Relaxed structures: CeSbTe

The outermost plane of Te on both faces of a (001) film of CeSbTe was replaced by S or Se. The film has 6 atoms in its cell. They relaxed, at the in-plane lattice that an earlier step gave it.

A (001) film of CeSbTe, about 9 Å thick, spin-polarized, relaxed in PBEsol (our DFT code):
6
Lattice="4.3175 0 0 0 4.3175 0 0 0 19.6312" pbc="T T F"
Te 2.159 0 6.428
Ce 0 2.159 7.361
Sb 0 0 9.816
Sb 2.159 2.159 9.816
Ce 2.159 0 12.27
Te 0 2.159 13.203

A (001) film of CeSbTe, about 9 Å thick, spin-polarized, relaxed in optPBE-vdW (VASP):
6
Lattice="4.3175 0 0 0 4.3175 0 0 0 19.6312" pbc="T T F"
Te 2.159 0 6.177
Ce 0 2.159 7.246
Sb 0 0 9.816
Sb 2.159 2.159 9.816
Ce 2.159 0 12.386
Te 0 2.159 13.454

A (001) film of CeSbTe, about 9 Å thick, spin-polarized, relaxed in r2SCAN (our DFT code):
6
Lattice="4.3175 0 0 0 4.3175 0 0 0 19.6312" pbc="T T F"
Te 2.159 0 6.172
Ce 0 2.159 7.227
Sb 0 0 9.816
Sb 2.159 2.159 9.816
Ce 2.159 0 12.404
Te 0 2.159 13.46

A (001) film of CeSbTe, about 9 Å thick, with S for the outermost Te, spin-polarized, relaxed in PBEsol (our DFT code):
6
Lattice="4.3175 0 0 0 4.3175 0 0 0 19.7753" pbc="T T F"
S 2.159 0 6.822
Ce 0 2.159 7.385
Sb 0 0 9.888
Sb 2.159 2.159 9.888
Ce 2.159 0 12.39
S 0 2.159 12.954

A (001) film of CeSbTe, about 9 Å thick, with S for the outermost Te, spin-polarized, relaxed in optPBE-vdW (VASP):
6
Lattice="4.3175 0 0 0 4.3175 0 0 0 19.7753" pbc="T T F"
S 2.159 0 6.642
Ce 0 2.159 7.258
Sb 0 0 9.888
Sb 2.159 2.159 9.888
Ce 2.159 0 12.517
S 0 2.159 13.134

A (001) film of CeSbTe, about 9 Å thick, with S for the outermost Te, spin-polarized, relaxed in r2SCAN (our DFT code):
6
Lattice="4.3175 0 0 0 4.3175 0 0 0 19.7753" pbc="T T F"
S 2.159 0 6.622
Ce 0 2.159 7.234
Sb 0 0 9.888
Sb 2.159 2.159 9.888
Ce 2.159 0 12.541
S 0 2.159 13.154

A (001) film of CeSbTe, about 9 Å thick, with Se for the outermost Te, spin-polarized, relaxed in PBEsol (our DFT code):
6
Lattice="4.3175 0 0 0 4.3175 0 0 0 19.7753" pbc="T T F"
Se 2.159 0 6.725
Ce 0 2.159 7.401
Sb 0 0 9.888
Sb 2.159 2.159 9.888
Ce 2.159 0 12.374
Se 0 2.159 13.05

A (001) film of CeSbTe, about 9 Å thick, with Se for the outermost Te, spin-polarized, relaxed in optPBE-vdW (VASP):
6
Lattice="4.3175 0 0 0 4.3175 0 0 0 19.7753" pbc="T T F"
Se 2.159 0 6.522
Ce 0 2.159 7.278
Sb 0 0 9.888
Sb 2.159 2.159 9.888
Ce 2.159 0 12.498
Se 0 2.159 13.253

A (001) film of CeSbTe, about 9 Å thick, with Se for the outermost Te, spin-polarized, relaxed in r2SCAN (our DFT code):
6
Lattice="4.3175 0 0 0 4.3175 0 0 0 19.7753" pbc="T T F"
Se 2.159 0 6.509
Ce 0 2.159 7.254
Sb 0 0 9.888
Sb 2.159 2.159 9.888
Ce 2.159 0 12.522
Se 0 2.159 13.266
